Relaxed structures: SrCaNI

In SrCaNI, every I atom was replaced by Cl or Br. Each began in the structure of SrCaNI, and the atoms and the lattice relaxed within its symmetry.

SrCaNI (P-3m1), relaxed in rev-vdW-DF2 (VASP):
{"group": "P-3m1", "cell": {"a": 3.887, "c": 14.975}, "sites": [["Ca", "2d", "1/3", "2/3", 0.4214], ["I", "2d", "1/3", "2/3", 0.7378], ["N", "1a", 0, 0, 0], ["N", "1b", 0, 0, 0.5], ["Sr", "2d", "1/3", "2/3", 0.0897]]}

SrCaNI (P-3m1), relaxed in SG4 (VASP):
{"group": "P-3m1", "cell": {"a": 3.858, "c": 14.93}, "sites": [["Ca", "2d", "1/3", "2/3", 0.4213], ["I", "2d", "1/3", "2/3", 0.7379], ["N", "1a", 0, 0, 0], ["N", "1b", 0, 0, 0.5], ["Sr", "2d", "1/3", "2/3", 0.0897]]}

SrCaNI (P-3m1), relaxed in r2SCAN+rVV10+SOC (our DFT code):
{"group": "P-3m1", "cell": {"a": 3.887, "c": 14.939}, "sites": [["Ca", "2d", "1/3", "2/3", 0.4216], ["I", "2d", "1/3", "2/3", 0.738], ["N", "1a", 0, 0, 0], ["N", "1b", 0, 0, 0.5], ["Sr", "2d", "1/3", "2/3", 0.0893]]}

SrCaNI (P-3m1), relaxed in LDA (SIESTA):
{"group": "P-3m1", "cell": {"a": 3.809, "c": 14.766}, "sites": [["Ca", "2d", "1/3", "2/3", 0.4214], ["I", "2d", "1/3", "2/3", 0.7373], ["N", "1a", 0, 0, 0], ["N", "1b", 0, 0, 0.5], ["Sr", "2d", "1/3", "2/3", 0.09]]}

SrCaNCl (P-3m1), relaxed in PBEsol (our DFT code):
{"group": "P-3m1", "cell": {"a": 3.719, "c": 13.618}, "sites": [["Ca", "2d", "1/3", "2/3", 0.4119], ["Cl", "2d", "1/3", "2/3", 0.7369], ["N", "1a", 0, 0, 0], ["N", "1b", 0, 0, 0.5], ["Sr", "2d", "1/3", "2/3", 0.1002]]}

SrCaNCl (P-3m1), relaxed in SG4 (VASP):
{"group": "P-3m1", "cell": {"a": 3.728, "c": 13.666}, "sites": [["Ca", "2d", "1/3", "2/3", 0.412], ["Cl", "2d", "1/3", "2/3", 0.7369], ["N", "1a", 0, 0, 0], ["N", "1b", 0, 0, 0.5], ["Sr", "2d", "1/3", "2/3", 0.1001]]}

SrCaNCl (P-3m1), relaxed in r2SCAN+rVV10+SOC (our DFT code):
{"group": "P-3m1", "cell": {"a": 3.739, "c": 13.646}, "sites": [["Ca", "2d", "1/3", "2/3", 0.412], ["Cl", "2d", "1/3", "2/3", 0.7367], ["N", "1a", 0, 0, 0], ["N", "1b", 0, 0, 0.5], ["Sr", "2d", "1/3", "2/3", 0.1003]]}

SrCaNCl (P-3m1), relaxed in LDA (SIESTA):
{"group": "P-3m1", "cell": {"a": 3.672, "c": 13.474}, "sites": [["Ca", "2d", "1/3", "2/3", 0.4116], ["Cl", "2d", "1/3", "2/3", 0.736], ["N", "1a", 0, 0, 0], ["N", "1b", 0, 0, 0.5], ["Sr", "2d", "1/3", "2/3", 0.1012]]}

SrCaNBr (P-3m1), relaxed in PBEsol (our DFT code):
{"group": "P-3m1", "cell": {"a": 3.767, "c": 14.145}, "sites": [["Br", "2d", "1/3", "2/3", 0.7373], ["Ca", "2d", "1/3", "2/3", 0.4159], ["N", "1a", 0, 0, 0], ["N", "1b", 0, 0, 0.5], ["Sr", "2d", "1/3", "2/3", 0.0957]]}

SrCaNBr (P-3m1), relaxed in rev-vdW-DF2 (VASP):
{"group": "P-3m1", "cell": {"a": 3.796, "c": 14.226}, "sites": [["Br", "2d", "1/3", "2/3", 0.7372], ["Ca", "2d", "1/3", "2/3", 0.416], ["N", "1a", 0, 0, 0], ["N", "1b", 0, 0, 0.5], ["Sr", "2d", "1/3", "2/3", 0.0959]]}

SrCaNBr (P-3m1), relaxed in SG4 (VASP):
{"group": "P-3m1", "cell": {"a": 3.776, "c": 14.185}, "sites": [["Br", "2d", "1/3", "2/3", 0.7373], ["Ca", "2d", "1/3", "2/3", 0.4159], ["N", "1a", 0, 0, 0], ["N", "1b", 0, 0, 0.5], ["Sr", "2d", "1/3", "2/3", 0.0957]]}

SrCaNBr (P-3m1), relaxed in r2SCAN+rVV10+SOC (our DFT code):
{"group": "P-3m1", "cell": {"a": 3.791, "c": 14.172}, "sites": [["Br", "2d", "1/3", "2/3", 0.7372], ["Ca", "2d", "1/3", "2/3", 0.416], ["N", "1a", 0, 0, 0], ["N", "1b", 0, 0, 0.5], ["Sr", "2d", "1/3", "2/3", 0.0957]]}

SrCaNBr (P-3m1), relaxed in LDA (SIESTA):
{"group": "P-3m1", "cell": {"a": 3.72, "c": 14.006}, "sites": [["Br", "2d", "1/3", "2/3", 0.7366], ["Ca", "2d", "1/3", "2/3", 0.4157], ["N", "1a", 0, 0, 0], ["N", "1b", 0, 0, 0.5], ["Sr", "2d", "1/3", "2/3", 0.0965]]}

SrCaNBr (P-3m1), held on the lattice of SrCaNI, relaxed in r2SCAN (our DFT code):
{"group": "P-3m1", "cell": {"a": 3.906, "c": 15.033}, "sites": [["Br", "2d", "1/3", "2/3", 0.7386], ["Ca", "2d", "1/3", "2/3", 0.4186], ["N", "1a", 0, 0, 0], ["N", "1b", 0, 0, 0.5], ["Sr", "2d", "1/3", "2/3", 0.092]]}

SrCaNBr (P-3m1), held on the lattice of SrCaNI, relaxed in PBEsol (our DFT code):
{"group": "P-3m1", "cell": {"a": 3.854, "c": 14.897}, "sites": [["Br", "2d", "1/3", "2/3", 0.7386], ["Ca", "2d", "1/3", "2/3", 0.4181], ["N", "1a", 0, 0, 0], ["N", "1b", 0, 0, 0.5], ["Sr", "2d", "1/3", "2/3", 0.0925]]}

SrCaNBr (P-3m1), held on the lattice of SrCaNI, relaxed in SG4 (VASP):
{"group": "P-3m1", "cell": {"a": 3.858, "c": 14.93}, "sites": [["Br", "2d", "1/3", "2/3", 0.7385], ["Ca", "2d", "1/3", "2/3", 0.4181], ["N", "1a", 0, 0, 0], ["N", "1b", 0, 0, 0.5], ["Sr", "2d", "1/3", "2/3", 0.0926]]}

SrCaNBr (P-3m1), held on the lattice of SrCaNI, relaxed in r2SCAN+rVV10+SOC (our DFT code):
{"group": "P-3m1", "cell": {"a": 3.887, "c": 14.939}, "sites": [["Br", "2d", "1/3", "2/3", 0.7385], ["Ca", "2d", "1/3", "2/3", 0.4181], ["N", "1a", 0, 0, 0], ["N", "1b", 0, 0, 0.5], ["Sr", "2d", "1/3", "2/3", 0.0925]]}

SrCaNBr (P-3m1), held on the lattice of SrCaNI, relaxed in LDA (SIESTA):
{"group": "P-3m1", "cell": {"a": 3.809, "c": 14.766}, "sites": [["Br", "2d", "1/3", "2/3", 0.7381], ["Ca", "2d", "1/3", "2/3", 0.4179], ["N", "1a", 0, 0, 0], ["N", "1b", 0, 0, 0.5], ["Sr", "2d", "1/3", "2/3", 0.0932]]}
